Relaxed structures: Zr2PtZn

The amount of Al in Zr2PtZn was varied, by putting it in place of one Zn atom in cells of 32 and 16 atoms. In each cell the atoms and the lattice relaxed.

Zr2PtZn (P4mm), relaxed in PBEsol (GPAW):
{"group": "P4mm", "cell": {"a": 3.348, "c": 6.463}, "sites": [["Pt", "1b", 0.5, 0.5, 0.1097], ["Zn", "1a", 0, 0, 0.8985], ["Zr", "1a", 0, 0, 0.3423], ["Zr", "1b", 0.5, 0.5, 0.6495]]}

Al substituting for Zn in Zr2PtZn (P4mm), 12.5% Al, relaxed in PBEsol (GPAW):
{"group": "I4mm", "cell": {"a": 9.443, "c": 13.046}, "sites": [["Al", "2a", 0, 0, 0.4548], ["Pt", "8d", 0, 0.2451, 0.554], ["Pt", "8d", 0, 0.2491, 0.0545], ["Zn", "2a", 0, 0, 0.9476], ["Zn", "4b", 0, 0.5, 0.4516], ["Zn", "8c", 0.2498, 0.2498, 0.4494], ["Zr", "2a", 0, 0, 0.1706], ["Zr", "2a", 0, 0, 0.6784], ["Zr", "4b", 0, 0.5, 0.1692], ["Zr", "8c", 0.2498, 0.2498, 0.6705], ["Zr", "8d", 0, 0.2525, 0.3231], ["Zr", "8d", 0, 0.2531, 0.8253]]}

Al substituting for Zn in Zr2PtZn (P4mm), 25% Al, relaxed in PBEsol (GPAW):
{"group": "I4mm", "cell": {"a": 6.646, "c": 13.217}, "sites": [["Al", "2a", 0, 0, 0.458], ["Pt", "8c", 0.2477, 0.2477, 0.5533], ["Zn", "2a", 0, 0, 0.9495], ["Zn", "4b", 0, 0.5, 0.4497], ["Zr", "2a", 0, 0, 0.1686], ["Zr", "2a", 0, 0, 0.6763], ["Zr", "4b", 0, 0.5, 0.1698], ["Zr", "8c", 0.249, 0.249, 0.3238]]}
